Crystal record: Li7AgCu2Te2O12 (C2)

This crystal was derived from Ag4CuTeO6 (C2/c) by replacing 87.5% of the Ag by Li in an ordered pattern.

The geometry is from r2SCAN (our DFT code, 500 eV cutoff) under symmetry constraints. Single-point runs followed with the hybrid HSE06 (our DFT code).

Computing times, on virtual CPUs of a shared Intel Xeon server
Method | k-points | One run
r2SCAN (our DFT code) | 5×5×6 | 3.1 min on 6 CPUs
r2SCAN (VASP) | 5×5×6 | not given
r2SCAN+D4 (our DFT code) | 5×5×6 | 4.5 min on 2 CPUs
HSE03 (our DFT code) | 5×5×6 | 3.3 min on 16 CPUs
HSE06 (our DFT code) | 5×5×6 | 4.8 min on 16 CPUs
One run is the wall time to compute the 24-atom cell from scratch, at fixed geometry with those k-points, plus any analysis of its bands, orbitals and charges, which differs between methods.

Spin-orbit coupling is left out of the properties listed below, though the crystal holds Te. Bulk Li7AgCu2Te2O12 was computed with parallel spins. At its relaxed geometry under PBEsol, one antiparallel start ends within 15 meV per magnetic atom, so the true order is left open.

The crystal is monoclinic, C2 (No. 5), with a = 9.682 Å, b = 9.071 Å, c = 5.548 Å, β = 96.6°. Its sites are O 4c (0.101, 0.225, 0.322), 4c (0.402, 0.260, 0.170), 4c (0.377, 0.581, 0.089), 4c (0.378, 0.417, 0.586), 4c (0.371, 0.888, 0.077), 4c (0.369, 0.123, 0.603); Cu 2a (0, 0.915, 0), 2b (0, 0.082, 1/2); Li 4c (0.244, 0.753, 0.223), 2a (0, 0.583, 0), 4c (0.254, 0.422, 0.237), 4c (0.248, 0.079, 0.268); Ag 2b (0, 0.422, 1/2); Te 2a (0, 0.240, 0), 2b (0, 0.759, 1/2).

Property | r2SCAN | HSE06
Band gap (eV) | 0.72 | 2.61
Formation energy (eV/atom) | −1.521 | n/a
Spin moment per atom (μB) | 0.08 | 0.08
Volume per atom (Å³) | 10.08 | n/a

In r2SCAN the valence edge is mainly Ag d and O p; the conduction edge is mainly Cu d and O p. In VASP, r2SCAN gives a band gap of 0.63 eV. PBEsol+DMFT in the program w2dynamics has no result, as its Monte Carlo chains kept copper's hole in too low an orbital.

At 0 K, the machine-learned potential MACE-MPA-0 finds it unstable against strain. Its r2SCAN energy of mixing from Ag4CuTeO6 and Li4CuTeO6 in the C2/c structure is +47 meV/atom.